Relaxed structures: NbPt

Shear strain was applied to NbPt between [001] and [010]. The strain is the decrease of the right angle between them, in hundredths of a radian. Only the atoms relaxed in the strained cells.

NbPt (P2/m), relaxed in mBEEF (VASP):
{"group": "P2/m", "cell": {"a": 4.957, "b": 2.763, "c": 7.028, "beta": 102.01}, "sites": [["Nb", "1a", 0, 0, 0], ["Nb", "2m", 0.2324, 0, 0.6715], ["Pt", "1e", 0.5, 0.5, 0], ["Pt", "2n", 0.2717, 0.5, 0.3348]]}

NbPt (P2/m), +1.12% shear strain between [001] and [010], relaxed in r2SCAN (VASP):
{"group": "P-1", "cell": {"a": 2.796, "b": 5.005, "c": 7.098, "alpha": 77.99, "beta": 89.36, "gamma": 89.87}, "sites": [["Nb", "1a", 0, 0, 0], ["Nb", "2i", 0.0016, 0.2324, 0.3285], ["Pt", "1e", 0.5, 0.5, 0], ["Pt", "2i", 0.4996, 0.2706, 0.6648]]}

NbPt (P2/m), +1.12% shear strain between [001] and [010], relaxed in PBEsol (VASP):
{"group": "P-1", "cell": {"a": 2.777, "b": 4.972, "c": 7.043, "alpha": 77.83, "beta": 89.36, "gamma": 89.86}, "sites": [["Nb", "1a", 0, 0, 0], ["Nb", "2i", 0.0014, 0.2305, 0.3295], ["Pt", "1e", 0.5, 0.5, 0], ["Pt", "2i", 0.4995, 0.2727, 0.6653]]}

NbPt (P2/m), +1.12% shear strain between [001] and [010], relaxed in mBEEF (VASP):
{"group": "P-1", "cell": {"a": 2.763, "b": 4.957, "c": 7.028, "alpha": 77.98, "beta": 89.36, "gamma": 89.87}, "sites": [["Nb", "1a", 0, 0, 0], ["Nb", "2i", 0.0018, 0.2324, 0.3285], ["Pt", "1e", 0.5, 0.5, 0], ["Pt", "2i", 0.4996, 0.2718, 0.6652]]}

NbPt (P2/m), +2.25% shear strain between [001] and [010], relaxed in r2SCAN (VASP):
{"group": "P-1", "cell": {"a": 2.796, "b": 5.005, "c": 7.099, "alpha": 77.99, "beta": 88.71, "gamma": 89.73}, "sites": [["Nb", "1a", 0, 0, 0], ["Nb", "2i", 0.0033, 0.2323, 0.3285], ["Pt", "1e", 0.5, 0.5, 0], ["Pt", "2i", 0.4992, 0.2707, 0.6648]]}

NbPt (P2/m), +2.25% shear strain between [001] and [010], relaxed in PBEsol (VASP):
{"group": "P-1", "cell": {"a": 2.777, "b": 4.972, "c": 7.043, "alpha": 77.83, "beta": 88.71, "gamma": 89.73}, "sites": [["Nb", "1a", 0, 0, 0], ["Nb", "2i", 0.003, 0.2303, 0.3295], ["Pt", "1e", 0.5, 0.5, 0], ["Pt", "2i", 0.499, 0.2729, 0.6652]]}

NbPt (P2/m), +2.25% shear strain between [001] and [010], relaxed in mBEEF (VASP):
{"group": "P-1", "cell": {"a": 2.763, "b": 4.957, "c": 7.028, "alpha": 77.98, "beta": 88.71, "gamma": 89.73}, "sites": [["Nb", "1a", 0, 0, 0], ["Nb", "2i", 0.0036, 0.2323, 0.3285], ["Pt", "1e", 0.5, 0.5, 0], ["Pt", "2i", 0.4992, 0.2719, 0.6651]]}

NbPt (P2/m), +3.38% shear strain between [001] and [010], relaxed in r2SCAN (VASP):
{"group": "P-1", "cell": {"a": 2.796, "b": 5.005, "c": 7.099, "alpha": 77.99, "beta": 88.06, "gamma": 89.59}, "sites": [["Nb", "1a", 0, 0, 0], ["Nb", "2i", 0.0049, 0.2321, 0.3285], ["Pt", "1e", 0.5, 0.5, 0], ["Pt", "2i", 0.4987, 0.271, 0.6647]]}

NbPt (P2/m), +3.38% shear strain between [001] and [010], relaxed in PBEsol (VASP):
{"group": "P-1", "cell": {"a": 2.777, "b": 4.972, "c": 7.044, "alpha": 77.83, "beta": 88.06, "gamma": 89.59}, "sites": [["Nb", "1a", 0, 0, 0], ["Nb", "2i", 0.0046, 0.2301, 0.3294], ["Pt", "1e", 0.5, 0.5, 0], ["Pt", "2i", 0.4984, 0.2731, 0.6652]]}

NbPt (P2/m), +3.38% shear strain between [001] and [010], relaxed in mBEEF (VASP):
{"group": "P-1", "cell": {"a": 2.763, "b": 4.957, "c": 7.029, "alpha": 77.98, "beta": 88.06, "gamma": 89.59}, "sites": [["Nb", "1a", 0, 0, 0], ["Nb", "2i", 0.0054, 0.232, 0.3285], ["Pt", "1e", 0.5, 0.5, 0], ["Pt", "2i", 0.4988, 0.2722, 0.6651]]}
